Relaxed structures: MgZnSe2

One point defect at a time was put into strained MgZnSe2: Zn vacancy; Se-on-Zn antisite. The perfect cell has 36 atoms. Its lattice was held, and the atoms relaxed.

A neutral Zn vacancy in MgZnSe2 (P3m1), under -0.8% of biaxial strain in the (0001) plane, 36-atom cell, spin-polarized, relaxed in PBEsol (VASP):
{"group": "R3m", "cell": {"a": 12.159, "c": 20.257}, "sites": [["Mg", "9b", 0.2098, 0.1049, 0.5541], ["Mg", "9b", 0.2219, 0.4438, 0.8915], ["Mg", "9b", 0.222, 0.444, 0.5562], ["Se", "3a", 0, 0, 0.1777], ["Se", "3a", 0, 0, 0.4947], ["Se", "3a", 0, 0, 0.8436], ["Se", "9b", 0.221, 0.442, 0.0179], ["Se", "9b", 0.2218, 0.1109, 0.6829], ["Se", "9b", 0.2219, 0.111, 0.0177], ["Se", "18c", 0.0014, 0.334, 0.1771], ["Zn", "3a", 0, 0, 0.0577], ["Zn", "3a", 0, 0, 0.7231], ["Zn", "18c", 0.0025, 0.3357, 0.0567]]}

A neutral Se-on-Zn antisite in MgZnSe2 (P3m1), under -0.8% of biaxial strain in the (0001) plane, 36-atom cell, relaxed in PBEsol (VASP):
{"group": "R3m", "cell": {"a": 12.159, "c": 20.257}, "sites": [["Mg", "9b", 0.2132, 0.1066, 0.5594], ["Mg", "9b", 0.2202, 0.1101, 0.2196], ["Mg", "9b", 0.2215, 0.4429, 0.5565], ["Se", "3a", 0, 0, 0.1714], ["Se", "3a", 0, 0, 0.3494], ["Se", "3a", 0, 0, 0.5119], ["Se", "3a", 0, 0, 0.8458], ["Se", "9b", 0.2106, 0.4211, 0.0127], ["Se", "9b", 0.2212, 0.4425, 0.6838], ["Se", "9b", 0.2222, 0.4444, 0.3535], ["Se", "18c", 0.0034, 0.3349, 0.1791], ["Zn", "3a", 0, 0, 0.0529], ["Zn", "3a", 0, 0, 0.7253], ["Zn", "18c", 0.0024, 0.3301, 0.7271]]}
